Computed properties of Ag2CuAl2 (I4mm)

This crystal was built from Ag2CuIn2 (Fmm2; itself made from In by substitution) by replacing In by Al.

Method
The geometry is from r2SCAN (500 eV cutoff) under symmetry constraints. Values from the hybrid HSE06 and PBEsol follow a separate relaxation.

Computing times, on virtual CPUs of a shared AMD EPYC server
Method | k-points | One run
r2SCAN | 11×11×11 | 80 s on 1 CPU
PBEsol | 11×11×11 | 56 s on 1 CPU
r2SCAN+rVV10 | 11×11×11 | 3.3 min on 2 CPUs
HSE06 | 9×9×9 | 2.8 min on 6 CPUs
One run is the wall time to compute the 5-atom cell from scratch, at fixed geometry with those k-points, plus any analysis of its bands, orbitals and charges, which differs between methods.

A machine-learned potential finds that this structure, once disturbed, distorts and gains at least 9 meV per atom. HSE06 tends to make a metal's bands too wide and its moments too large, so a GGA is often nearer to measurement. The density of states is a broadened average over interpolated bands, and can be 20% or more from the value at the Fermi level itself.

Structure
data_Ag2CuAl2
_symmetry_space_group_name_H-M 'I4mm'
_symmetry_Int_Tables_number 107
_cell_length_a 3.289
_cell_length_b 3.289
_cell_length_c 14.192
_cell_angle_alpha 90
_cell_angle_beta 90
_cell_angle_gamma 90
loop_
_atom_site_label
_atom_site_fract_x
_atom_site_fract_y
_atom_site_fract_z
Cu1 0 0 0.3865
Ag1 0 0 0.9927
Ag2 0 0 0.6085
Al1 0 0 0.2018
Al2 0 0 0.8105

Properties
Method | Formation energy (eV/atom) | Volume per atom (Å³) | Density of states at E_F (states/eV per atom) | Highest phonon at Γ (cm⁻¹)
r2SCAN | −0.037 | 15.36 | 0.29 | n/a
HSE06 | −0.059 | 15.74 | 0.27 | n/a
PBEsol | −0.075 | 15.16 | 0.29 | 329

It has no band gap in r2SCAN. It has none in HSE06 either. The machine-learned potential SevenNet-l3i5 has no result, as it relaxes the parent to another structure.

Stability
At 0 K, PBEsol finds no imaginary vibration at the zone centre.